Relaxed structures: Ga6PSb5

In Ga6PSb5, every Ga atom was replaced by Al or In. Each began in the structure of Ga6PSb5, and the atoms and the lattice relaxed within its symmetry.

Ga6PSb5 (P3m1), relaxed in PBEsol (our DFT code):
{"group": "P3m1", "cell": {"a": 4.231, "c": 20.938}, "sites": [["Ga", "1b", "1/3", "2/3", 0.0113], ["Ga", "1b", "1/3", "2/3", 0.3273], ["Ga", "1b", "1/3", "2/3", 0.6692], ["Ga", "1c", "2/3", "1/3", 0.1559], ["Ga", "1c", "2/3", "1/3", 0.4982], ["Ga", "1c", "2/3", "1/3", 0.8401], ["P", "1b", "1/3", "2/3", 0.1248], ["Sb", "1b", "1/3", "2/3", 0.4538], ["Sb", "1b", "1/3", "2/3", 0.7955], ["Sb", "1c", "2/3", "1/3", 0.2831], ["Sb", "1c", "2/3", "1/3", 0.6247], ["Sb", "1c", "2/3", "1/3", 0.9661]]}

Ga6PSb5 (P3m1), relaxed in LDA (CP2K):
{"group": "P3m1", "cell": {"a": 4.196, "c": 20.772}, "sites": [["Ga", "1b", "1/3", "2/3", 0.011], ["Ga", "1b", "1/3", "2/3", 0.3274], ["Ga", "1b", "1/3", "2/3", 0.6692], ["Ga", "1c", "2/3", "1/3", 0.1561], ["Ga", "1c", "2/3", "1/3", 0.4983], ["Ga", "1c", "2/3", "1/3", 0.8399], ["P", "1b", "1/3", "2/3", 0.1246], ["Sb", "1b", "1/3", "2/3", 0.4539], ["Sb", "1b", "1/3", "2/3", 0.7954], ["Sb", "1c", "2/3", "1/3", 0.2832], ["Sb", "1c", "2/3", "1/3", 0.6247], ["Sb", "1c", "2/3", "1/3", 0.966]]}

Al6PSb5 (P3m1), relaxed in PBEsol (our DFT code) (doubtful: two programs disagree under PBEsol):
{"group": "P3m1", "cell": {"a": 4.26, "c": 21.074}, "sites": [["Al", "1b", "1/3", "2/3", 0.0125], ["Al", "1b", "1/3", "2/3", 0.3267], ["Al", "1b", "1/3", "2/3", 0.6692], ["Al", "1c", "2/3", "1/3", 0.1552], ["Al", "1c", "2/3", "1/3", 0.4979], ["Al", "1c", "2/3", "1/3", 0.8404], ["P", "1b", "1/3", "2/3", 0.1257], ["Sb", "1b", "1/3", "2/3", 0.4532], ["Sb", "1b", "1/3", "2/3", 0.7957], ["Sb", "1c", "2/3", "1/3", 0.282], ["Sb", "1c", "2/3", "1/3", 0.6245], ["Sb", "1c", "2/3", "1/3", 0.9668]]}

Al6PSb5 (P3m1), relaxed in LDA (CP2K):
{"group": "P3m1", "cell": {"a": 4.222, "c": 20.905}, "sites": [["Al", "1b", "1/3", "2/3", 0.0119], ["Al", "1b", "1/3", "2/3", 0.327], ["Al", "1b", "1/3", "2/3", 0.6691], ["Al", "1c", "2/3", "1/3", 0.1558], ["Al", "1c", "2/3", "1/3", 0.498], ["Al", "1c", "2/3", "1/3", 0.8401], ["P", "1b", "1/3", "2/3", 0.1253], ["Sb", "1b", "1/3", "2/3", 0.4535], ["Sb", "1b", "1/3", "2/3", 0.7956], ["Sb", "1c", "2/3", "1/3", 0.2824], ["Sb", "1c", "2/3", "1/3", 0.6246], ["Sb", "1c", "2/3", "1/3", 0.9665]]}

In6PSb5 (P3m1), relaxed in PBEsol (our DFT code):
{"group": "P3m1", "cell": {"a": 4.525, "c": 22.346}, "sites": [["In", "1b", "1/3", "2/3", 0.0113], ["In", "1b", "1/3", "2/3", 0.3271], ["In", "1b", "1/3", "2/3", 0.6692], ["In", "1c", "2/3", "1/3", 0.1557], ["In", "1c", "2/3", "1/3", 0.4981], ["In", "1c", "2/3", "1/3", 0.8401], ["P", "1b", "1/3", "2/3", 0.126], ["Sb", "1b", "1/3", "2/3", 0.4536], ["Sb", "1b", "1/3", "2/3", 0.7954], ["Sb", "1c", "2/3", "1/3", 0.2828], ["Sb", "1c", "2/3", "1/3", 0.6245], ["Sb", "1c", "2/3", "1/3", 0.9661]]}

In6PSb5 (P3m1), relaxed in LDA (CP2K):
{"group": "P3m1", "cell": {"a": 4.486, "c": 22.169}, "sites": [["In", "1b", "1/3", "2/3", 0.011], ["In", "1b", "1/3", "2/3", 0.3273], ["In", "1b", "1/3", "2/3", 0.6692], ["In", "1c", "2/3", "1/3", 0.156], ["In", "1c", "2/3", "1/3", 0.4982], ["In", "1c", "2/3", "1/3", 0.84], ["P", "1b", "1/3", "2/3", 0.1259], ["Sb", "1b", "1/3", "2/3", 0.4536], ["Sb", "1b", "1/3", "2/3", 0.7953], ["Sb", "1c", "2/3", "1/3", 0.283], ["Sb", "1c", "2/3", "1/3", 0.6245], ["Sb", "1c", "2/3", "1/3", 0.9659]]}

In6PSb5 (P3m1), held on the lattice of Ga6PSb5, relaxed in r2SCAN (our DFT code):
{"group": "P3m1", "cell": {"a": 4.247, "c": 21.021}, "sites": [["In", "1b", "1/3", "2/3", 0.0131], ["In", "1b", "1/3", "2/3", 0.3268], ["In", "1b", "1/3", "2/3", 0.6696], ["In", "1c", "2/3", "1/3", 0.1539], ["In", "1c", "2/3", "1/3", 0.4982], ["In", "1c", "2/3", "1/3", 0.841], ["P", "1b", "1/3", "2/3", 0.1288], ["Sb", "1b", "1/3", "2/3", 0.4524], ["Sb", "1b", "1/3", "2/3", 0.7951], ["Sb", "1c", "2/3", "1/3", 0.2809], ["Sb", "1c", "2/3", "1/3", 0.6238], ["Sb", "1c", "2/3", "1/3", 0.9663]]}

In6PSb5 (P3m1), held on the lattice of Ga6PSb5, relaxed in PBEsol (our DFT code):
{"group": "P3m1", "cell": {"a": 4.231, "c": 20.938}, "sites": [["In", "1b", "1/3", "2/3", 0.0135], ["In", "1b", "1/3", "2/3", 0.3265], ["In", "1b", "1/3", "2/3", 0.6697], ["In", "1c", "2/3", "1/3", 0.1534], ["In", "1c", "2/3", "1/3", 0.4981], ["In", "1c", "2/3", "1/3", 0.8412], ["P", "1b", "1/3", "2/3", 0.1294], ["Sb", "1b", "1/3", "2/3", 0.4521], ["Sb", "1b", "1/3", "2/3", 0.7952], ["Sb", "1c", "2/3", "1/3", 0.2805], ["Sb", "1c", "2/3", "1/3", 0.6237], ["Sb", "1c", "2/3", "1/3", 0.9666]]}

In6PSb5 (P3m1), held on the lattice of Ga6PSb5, relaxed in LDA (CP2K):
{"group": "P3m1", "cell": {"a": 4.196, "c": 20.772}, "sites": [["In", "1b", "1/3", "2/3", 0.0131], ["In", "1b", "1/3", "2/3", 0.3266], ["In", "1b", "1/3", "2/3", 0.6696], ["In", "1c", "2/3", "1/3", 0.1538], ["In", "1c", "2/3", "1/3", 0.4981], ["In", "1c", "2/3", "1/3", 0.841], ["P", "1b", "1/3", "2/3", 0.1291], ["Sb", "1b", "1/3", "2/3", 0.4523], ["Sb", "1b", "1/3", "2/3", 0.7951], ["Sb", "1c", "2/3", "1/3", 0.2808], ["Sb", "1c", "2/3", "1/3", 0.6237], ["Sb", "1c", "2/3", "1/3", 0.9664]]}
